Trigonal Mn3Co6Zn2Sb from first principles

Mn3Co6Zn2Sb was built from Mn3Co6Ga2Sb (P-3m1; itself made from Co2MnGa by substitution) by replacing Ga by Zn.

How was it computed?
We optimised the atoms and lattice with plane-wave PBE, keeping the symmetry. For comparison we relaxed it with the machine-learned potential PET-OMat-S.

Computing times, on virtual CPUs of a shared Intel Xeon (Granite Rapids) server
Method | k-points | One run
PBE | 10×10×4 | 2.7 min on 4 CPUs
PET-OMat-S | n/a | 1.1 s on 1 CPU
One run is the wall time to compute the 12-atom cell from scratch, at fixed geometry with those k-points, plus any analysis of its bands, orbitals and charges, which differs between methods.

The formation energy's elemental references include antiferromagnetic fcc Mn. Bulk Mn3Co6Zn2Sb was computed with parallel spins. At its relaxed geometry under PBE, one antiparallel start ends about 30 meV per magnetic atom higher, and no other order was tried.

What does the calculation predict?
Property | Method and value
Formation energy (eV/atom) | PBE gives −0.037, PET-OMat-S gives −0.066
Spin moment per atom (μB) | PBE gives 1.06
Volume per atom (Å³) | PBE gives 12.19, PET-OMat-S gives 12.07
Bulk modulus (GPa) | PET-OMat-S gives 161

It has no band gap in PBE, and the states at the Fermi level are mainly Co d and Mn d.

What is known of its stability?
At 0 K, PET-OMat-S finds no imaginary vibration in a supercell of 48 atoms.

Where are the atoms?
The crystal is trigonal (P-3m1). Its primitive cell in POSCAR format:
Mn3Co6Zn2Sb
1.0
4.0977 0 0
-2.0488 3.5487 0
0 0 10.0578
Mn Co Zn Sb
3 6 2 1
Direct
0.3333 0.6667 0.8195
0 0 0.5
0.6667 0.3333 0.1805
0.6667 0.3333 0.9133
0 0 0.7455
0.3333 0.6667 0.5817
0.6667 0.3333 0.4183
0 0 0.2545
0.3333 0.6667 0.0867
0.6667 0.3333 0.664
0.3333 0.6667 0.336
0 0 0